Relaxed structures: Ti5Ge3

In Ti5Ge3, one Ge atom in 12 was replaced by Cd, Pt or Au. All runs used one cell of 32 atoms, in which the atoms and the lattice relaxed.

Ti5Ge3 (P63/mcm), relaxed in HSE12s:
{"group": "P6_3/mcm", "cell": {"a": 7.511, "c": 5.164}, "sites": [["Ge", "6g", 0, 0.3905, 0.75], ["Ti", "4d", "1/3", "2/3", 0], ["Ti", "6g", 0, 0.2488, 0.25]]}

Cd substituting for Ge in Ti5Ge3 (P63/mcm), 1 in 12, relaxed in r2SCAN:
{"group": "Amm2", "cell": {"a": 10.45, "b": 13.139, "c": 7.57}, "sites": [["Cd", "2b", 0.5, 0, 0.6067], ["Ge", "2a", 0, 0, 0.6102], ["Ge", "4c", 0.2547, 0, 0.3913], ["Ge", "4d", 0, 0.1945, 0.1939], ["Ge", "4e", 0.5, 0.1948, 0.1974], ["Ge", "8f", 0.2487, 0.1934, 0.8048], ["Ti", "2a", 0, 0, 0.2496], ["Ti", "2b", 0.5, 0, 0.2345], ["Ti", "4c", 0.2428, 0, 0.7547], ["Ti", "4d", 0, 0.1262, 0.8738], ["Ti", "4e", 0.5, 0.1281, 0.8815], ["Ti", "8f", 0.1239, 0.1663, 0.499], ["Ti", "8f", 0.2478, 0.1255, 0.1263], ["Ti", "8f", 0.3723, 0.1713, 0.4983]]}

Cd substituting for Ge in Ti5Ge3 (P63/mcm), 1 in 12, relaxed in PBEsol:
{"group": "Amm2", "cell": {"a": 10.349, "b": 13.057, "c": 7.517}, "sites": [["Cd", "2b", 0.5, 0, 0.6063], ["Ge", "2a", 0, 0, 0.6092], ["Ge", "4c", 0.2543, 0, 0.3919], ["Ge", "4d", 0, 0.1949, 0.1941], ["Ge", "4e", 0.5, 0.1952, 0.1978], ["Ge", "8f", 0.2486, 0.1938, 0.8046], ["Ti", "2a", 0, 0, 0.2483], ["Ti", "2b", 0.5, 0, 0.233], ["Ti", "4c", 0.2431, 0, 0.7556], ["Ti", "4d", 0, 0.1258, 0.874], ["Ti", "4e", 0.5, 0.128, 0.8817], ["Ti", "8f", 0.1241, 0.1663, 0.4991], ["Ti", "8f", 0.2481, 0.1252, 0.126], ["Ti", "8f", 0.3725, 0.1711, 0.4985]]}

Cd substituting for Ge in Ti5Ge3 (P63/mcm), 1 in 12, relaxed in HSE06:
{"group": "Amm2", "cell": {"a": 10.397, "b": 13.079, "c": 7.553}, "sites": [["Cd", "2a", 0, 0, 0.6074], ["Ge", "2b", 0.5, 0, 0.6098], ["Ge", "4c", 0.2457, 0, 0.3914], ["Ge", "4d", 0, 0.1952, 0.1979], ["Ge", "4e", 0.5, 0.1951, 0.1945], ["Ge", "8f", 0.2512, 0.1938, 0.8041], ["Ti", "2a", 0, 0, 0.2343], ["Ti", "2b", 0.5, 0, 0.2483], ["Ti", "4c", 0.2574, 0, 0.7561], ["Ti", "4d", 0, 0.1266, 0.8839], ["Ti", "4e", 0.5, 0.1252, 0.8752], ["Ti", "8f", 0.1275, 0.1712, 0.4978], ["Ti", "8f", 0.2525, 0.1243, 0.1248], ["Ti", "8f", 0.376, 0.1664, 0.4989]]}

Cd substituting for Ge in Ti5Ge3 (P63/mcm), 1 in 12, relaxed in HSE12s:
{"group": "Amm2", "cell": {"a": 10.38, "b": 13.062, "c": 7.547}, "sites": [["Cd", "2b", 0.5, 0, 0.607], ["Ge", "2a", 0, 0, 0.6097], ["Ge", "4c", 0.2544, 0, 0.3915], ["Ge", "4d", 0, 0.1952, 0.1946], ["Ge", "4e", 0.5, 0.1954, 0.1981], ["Ge", "8f", 0.2489, 0.1939, 0.8039], ["Ti", "2a", 0, 0, 0.2474], ["Ti", "2b", 0.5, 0, 0.2338], ["Ti", "4c", 0.2429, 0, 0.7571], ["Ti", "4d", 0, 0.1246, 0.8759], ["Ti", "4e", 0.5, 0.126, 0.8846], ["Ti", "8f", 0.1241, 0.1664, 0.4988], ["Ti", "8f", 0.2476, 0.1238, 0.1242], ["Ti", "8f", 0.3725, 0.1713, 0.4977]]}

Pt substituting for Ge in Ti5Ge3 (P63/mcm), 1 in 12, relaxed in r2SCAN:
{"group": "Amm2", "cell": {"a": 10.415, "b": 13.074, "c": 7.56}, "sites": [["Ge", "2b", 0.5, 0, 0.6113], ["Ge", "4c", 0.2445, 0, 0.3914], ["Ge", "4d", 0, 0.1939, 0.1961], ["Ge", "4e", 0.5, 0.1949, 0.194], ["Ge", "8f", 0.251, 0.1945, 0.8059], ["Pt", "2a", 0, 0, 0.6073], ["Ti", "2a", 0, 0, 0.2414], ["Ti", "2b", 0.5, 0, 0.2484], ["Ti", "4c", 0.246, 0, 0.7482], ["Ti", "4d", 0, 0.1245, 0.8775], ["Ti", "4e", 0.5, 0.125, 0.8757], ["Ti", "8f", 0.1253, 0.1681, 0.5013], ["Ti", "8f", 0.2523, 0.123, 0.1254], ["Ti", "8f", 0.375, 0.1658, 0.4989]]}

Pt substituting for Ge in Ti5Ge3 (P63/mcm), 1 in 12, relaxed in PBEsol:
{"group": "Amm2", "cell": {"a": 10.314, "b": 12.991, "c": 7.51}, "sites": [["Ge", "2a", 0, 0, 0.6106], ["Ge", "4c", 0.2556, 0, 0.3921], ["Ge", "4d", 0, 0.1953, 0.1945], ["Ge", "4e", 0.5, 0.1945, 0.1965], ["Ge", "8f", 0.249, 0.1949, 0.8056], ["Pt", "2b", 0.5, 0, 0.6052], ["Ti", "2a", 0, 0, 0.2481], ["Ti", "2b", 0.5, 0, 0.2395], ["Ti", "4c", 0.2541, 0, 0.7492], ["Ti", "4d", 0, 0.1247, 0.876], ["Ti", "4e", 0.5, 0.1239, 0.8782], ["Ti", "8f", 0.1251, 0.1658, 0.499], ["Ti", "8f", 0.248, 0.1229, 0.1251], ["Ti", "8f", 0.3748, 0.168, 0.5012]]}

Pt substituting for Ge in Ti5Ge3 (P63/mcm), 1 in 12, relaxed in HSE06:
{"group": "Amm2", "cell": {"a": 10.367, "b": 13.02, "c": 7.535}, "sites": [["Ge", "2b", 0.5, 0, 0.6109], ["Ge", "4c", 0.2439, 0, 0.3921], ["Ge", "4d", 0, 0.1941, 0.1965], ["Ge", "4e", 0.5, 0.1953, 0.1941], ["Ge", "8f", 0.2509, 0.1948, 0.8056], ["Pt", "2a", 0, 0, 0.6075], ["Ti", "2a", 0, 0, 0.2397], ["Ti", "2b", 0.5, 0, 0.2464], ["Ti", "4c", 0.2457, 0, 0.7491], ["Ti", "4d", 0, 0.1239, 0.8789], ["Ti", "4e", 0.5, 0.1239, 0.8772], ["Ti", "8f", 0.1252, 0.1681, 0.5014], ["Ti", "8f", 0.2527, 0.1215, 0.1243], ["Ti", "8f", 0.3751, 0.1659, 0.4987]]}

Pt substituting for Ge in Ti5Ge3 (P63/mcm), 1 in 12, relaxed in HSE12s:
{"group": "Amm2", "cell": {"a": 10.349, "b": 13.008, "c": 7.526}, "sites": [["Ge", "2b", 0.5, 0, 0.611], ["Ge", "4c", 0.2435, 0, 0.3921], ["Ge", "4d", 0, 0.1942, 0.1966], ["Ge", "4e", 0.5, 0.1953, 0.1942], ["Ge", "8f", 0.2509, 0.1949, 0.8055], ["Pt", "2a", 0, 0, 0.6079], ["Ti", "2a", 0, 0, 0.239], ["Ti", "2b", 0.5, 0, 0.2457], ["Ti", "4c", 0.2455, 0, 0.7497], ["Ti", "4d", 0, 0.1235, 0.8794], ["Ti", "4e", 0.5, 0.1233, 0.8778], ["Ti", "8f", 0.1251, 0.1682, 0.5012], ["Ti", "8f", 0.2527, 0.121, 0.1237], ["Ti", "8f", 0.3751, 0.1658, 0.4987]]}

Au substituting for Ge in Ti5Ge3 (P63/mcm), 1 in 12, relaxed in r2SCAN:
{"group": "Amm2", "cell": {"a": 10.434, "b": 13.096, "c": 7.565}, "sites": [["Au", "2a", 0, 0, 0.609], ["Ge", "2b", 0.5, 0, 0.6104], ["Ge", "4c", 0.2469, 0, 0.3903], ["Ge", "4d", 0, 0.1945, 0.1972], ["Ge", "4e", 0.5, 0.1947, 0.1938], ["Ge", "8f", 0.2508, 0.194, 0.8053], ["Ti", "2a", 0, 0, 0.239], ["Ti", "2b", 0.5, 0, 0.2485], ["Ti", "4c", 0.2518, 0, 0.7505], ["Ti", "4d", 0, 0.1265, 0.8805], ["Ti", "4e", 0.5, 0.1256, 0.8746], ["Ti", "8f", 0.1265, 0.1689, 0.5], ["Ti", "8f", 0.252, 0.1241, 0.1255], ["Ti", "8f", 0.3755, 0.1663, 0.4991]]}

Au substituting for Ge in Ti5Ge3 (P63/mcm), 1 in 12, relaxed in PBEsol:
{"group": "Amm2", "cell": {"a": 10.335, "b": 13.012, "c": 7.515}, "sites": [["Au", "2a", 0, 0, 0.6075], ["Ge", "2b", 0.5, 0, 0.6097], ["Ge", "4c", 0.2467, 0, 0.391], ["Ge", "4d", 0, 0.1949, 0.1976], ["Ge", "4e", 0.5, 0.1951, 0.1942], ["Ge", "8f", 0.251, 0.1945, 0.8051], ["Ti", "2a", 0, 0, 0.2372], ["Ti", "2b", 0.5, 0, 0.2479], ["Ti", "4c", 0.2514, 0, 0.7512], ["Ti", "4d", 0, 0.1261, 0.8809], ["Ti", "4e", 0.5, 0.1252, 0.8749], ["Ti", "8f", 0.1263, 0.1689, 0.5001], ["Ti", "8f", 0.2517, 0.1238, 0.1252], ["Ti", "8f", 0.3753, 0.1662, 0.4991]]}

Au substituting for Ge in Ti5Ge3 (P63/mcm), 1 in 12, relaxed in HSE06:
{"group": "Amm2", "cell": {"a": 10.383, "b": 13.041, "c": 7.542}, "sites": [["Au", "2b", 0.5, 0, 0.6087], ["Ge", "2a", 0, 0, 0.61], ["Ge", "4c", 0.2533, 0, 0.3908], ["Ge", "4d", 0, 0.1951, 0.1943], ["Ge", "4e", 0.5, 0.1948, 0.1976], ["Ge", "8f", 0.2493, 0.1943, 0.8048], ["Ti", "2a", 0, 0, 0.2464], ["Ti", "2b", 0.5, 0, 0.2378], ["Ti", "4c", 0.2483, 0, 0.7522], ["Ti", "4d", 0, 0.1245, 0.8761], ["Ti", "4e", 0.5, 0.1254, 0.8822], ["Ti", "8f", 0.1245, 0.1663, 0.4989], ["Ti", "8f", 0.2478, 0.1227, 0.1242], ["Ti", "8f", 0.3736, 0.1689, 0.4998]]}

Au substituting for Ge in Ti5Ge3 (P63/mcm), 1 in 12, relaxed in HSE12s:
{"group": "Amm2", "cell": {"a": 10.365, "b": 13.027, "c": 7.535}, "sites": [["Au", "2a", 0, 0, 0.6085], ["Ge", "2b", 0.5, 0, 0.6101], ["Ge", "4c", 0.2464, 0, 0.3909], ["Ge", "4d", 0, 0.1949, 0.1978], ["Ge", "4e", 0.5, 0.1952, 0.1943], ["Ge", "8f", 0.2506, 0.1944, 0.8047], ["Ti", "2a", 0, 0, 0.2372], ["Ti", "2b", 0.5, 0, 0.2455], ["Ti", "4c", 0.2516, 0, 0.753], ["Ti", "4d", 0, 0.1249, 0.883], ["Ti", "4e", 0.5, 0.1239, 0.8768], ["Ti", "8f", 0.1263, 0.169, 0.4997], ["Ti", "8f", 0.2521, 0.1222, 0.1235], ["Ti", "8f", 0.3755, 0.1663, 0.4988]]}
